Computed properties of Au4SnSb (P4mm)

This crystal was modelled from Ag4SnSb (Pm) by replacing Ag by Au.

We optimised the atoms and lattice with plane-wave PBEsol in our DFT code, keeping the symmetry. For comparison we relaxed it with the hybrid HSE06 (our DFT code).

Computing times, on virtual CPUs of a shared AMD EPYC server
Method | k-points | One run
PBEsol (our DFT code) | 10×10×6 | 43 s on 1 CPU
r2SCAN (our DFT code) | 10×10×6 | 51 s on 1 CPU
OFR2 (VASP) | 10×10×6 | not given
HSE06 (our DFT code) | 8×8×5 | 80 s on 6 CPUs
One run is the wall time to compute the 6-atom cell from scratch, at fixed geometry with those k-points, plus any analysis of its bands, orbitals and charges, which differs between methods.

A machine-learned potential finds that this structure, once disturbed, distorts and gains at least 25 meV per atom. PBEsol: This metal's shear constants change too much with the k-mesh or smearing to give. The plasma energy is the unscreened one, from the bands' slopes on the Fermi surface, which was sampled on a fine grid of its own, and not on the k-mesh. It is not the plasmon's energy, which is shifted by transitions between bands. Among metals that have been measured, Drude fits to optical data mostly come within 10% of such values for simple and noble metals. They are up to about 40% lower for transition metals and their compounds, and lower still for strongly correlated ones. The mean over directions is a root mean square. Spin-orbit coupling can matter with Au: in tests on metals with 5d elements, it lowered the plasma energy by 5% typically and 17% at most. The product ρλ of resistivity and mean free path follows from the Fermi surface alone, which was sampled on a fine grid of its own, and not on the k-mesh. It assumes one mean free path λ for all electrons, and gives neither ρ nor λ by itself. The smaller it is, the less resistivity a thin film's or wire's surfaces add. As a guide to real films it is rough: among metals that have been measured, fits to resistivity against thickness match it for some, and are larger for most, at times tenfold. The mean over directions is a harmonic one. Spin-orbit coupling can matter with Au: in tests on W and Pt, it raised ρλ by 10 to 25%. HSE06 tends to make a metal's bands too wide and its moments too large, so a GGA is often nearer to measurement.

The crystal is tetragonal (P4mm). Its primitive cell in fractional coordinates:
a, b, c = 4.096, 4.096, 7.193 Å; α, β, γ = 90°, 90°, 90°
Au 0.9994 0 0.0027
Au 0.4994 0 0.7134
Au 0.9994 0.5 0.2849
Au 0.4994 0.5 0.0027
Sn 0.4994 0 0.3265
Sb 0.9994 0.5 0.6688

At 0 K, r2SCAN in our DFT code finds no imaginary vibration at the zone centre, though the machine-learned potential MACE-MPA-0 finds almost no stiffness against one strain.

Formation energy (eV/atom): PBEsol gives −0.054, HSE06 gives −0.021
Volume per atom (Å³): PBEsol gives 20.11, HSE06 gives 20.79
Drude plasma energy (mean over directions), in eV: PBEsol gives 5.76
Resistivity times mean free path, ρλ (mean over directions), in 10⁻¹⁶ Ω m²: PBEsol gives 13.2

It has no band gap in PBEsol. It has none in HSE06 either. Local-orbital vdW-DF in the program SIESTA disagrees on the volume per atom, giving 22.92 Å³.